Ca3ScFeO6 (R-3c)

The starting structure is that of Ca3ScCoO6 (R-3c), with Co replaced by Fe.

VASP relaxed the atoms and the lattice in PBE+U, with PBE PAW potentials (O, Ca_pv, Sc_sv, Fe_pv), a 520 eV cutoff, Gaussian smearing of 0.05 eV, U = 5.3 eV on Fe d and 4×4×4 k-points along the computed cell's own vectors. r2SCAN was run once at that geometry, with no U, from the same starting spins. The spins are collinear and spin–orbit coupling is left out, so no moment has an orbital part. An atom's moment is the part within a sphere round it, so the atoms' moments needn't add up to the cell's. In a test, such moments on V to Ni lay typically 0.2 to 0.4 μB from measured ordered moments. In a test, a search of spin orders like the one below ended with antiparallel spins for three in four known antiferromagnets, and with parallel ones for seven in eight ferromagnets.

Computing times, on virtual CPUs of a shared Intel Xeon server
Method | k-points | Work | Runs | Total CPU time
PBE+U (VASP) | 4×4×4 | 1 cell of 22 atoms, relaxed | 6 | 1.7 h
r2SCAN (VASP) | 4×4×4 | 1 cell of 22 atoms, fixed geometry | 1 | 40 min
A total includes any relaxation, mostly from another method's geometry, and further runs for band edges, spin states, other properties or references, whose cells and meshes can differ.

The PBE+U formation energy is against the pure elements, each relaxed by the same method but with no U on Fe. It includes the fitted corrections of Wang et al. (2021) that the Materials Project uses: −0.687 eV for each O and −2.256 eV for each Fe. In a test on known compounds, such values lay typically 0.05 eV per atom from measured enthalpies, and over 0.18 in one case of ten. It doesn't show whether the crystal is stable against other compounds.

Property | Method and value
Net spin moment of the 22-atom cell | PBE+U gives 0.00 μB, r2SCAN gives 0.00 μB
Formation energy | PBE+U gives −3.075 eV/atom
Volume | PBE+U gives 12.50 Å³ per atom

In PBE+U the state given has antiparallel spins that cancel, and a gap at the computed k-points. Its spins started with sizes of 5 μB on Fe. The crystal was first relaxed from a start with parallel spins, and one other pattern of signs was then tried at that geometry. That lay 3 meV per atom of Fe below the first state, so it was relaxed in its turn and is the one given. The first had parallel spins, with a net moment of 10.00 μB for this cell. So small a difference leaves the true order open. The relaxation kept the symmetry of the atoms and their starting spins. Any distortions of under 0.02 Å were then averaged out.

The crystal is trigonal (R-3c). Its 22-atom cell in fractional coordinates:
a, b, c = 6.507, 6.507, 6.507 Å; α, β, γ = 92.04°, 92.04°, 92.04°
O 0.9581 0.2956 0.0951
O 0.0419 0.7044 0.9049
O 0.9049 0.0419 0.7044
O 0.2956 0.0951 0.9581
O 0.5419 0.4049 0.2044
O 0.7044 0.9049 0.0419
O 0.5951 0.7956 0.4581
O 0.2044 0.5419 0.4049
O 0.4049 0.2044 0.5419
O 0.4581 0.5951 0.7956
O 0.0951 0.9581 0.2956
O 0.7956 0.4581 0.5951
Ca 0.75 0.1121 0.3879
Ca 0.1121 0.3879 0.75
Ca 0.3879 0.75 0.1121
Ca 0.6121 0.25 0.8879
Ca 0.8879 0.6121 0.25
Ca 0.25 0.8879 0.6121
Sc 0.25 0.25 0.25
Sc 0.75 0.75 0.75
Fe 0.5 0.5 0.5
Fe 0 0 0

Spin moments in μB, in the same order of atoms:
PBE+U: −0.09 −0.09 −0.09 −0.09 0.09 −0.09 0.09 0.09 0.09 0.09 −0.09 0.09 0.00 0.00 0.00 0.00 0.00 0.00 0.00 0.00 4.22 −4.22
r2SCAN: −0.12 −0.12 −0.12 −0.12 0.12 −0.12 0.12 0.12 0.12 0.12 −0.12 0.12 0.00 0.00 0.00 0.00 0.00 0.00 0.00 0.00 4.04 −4.04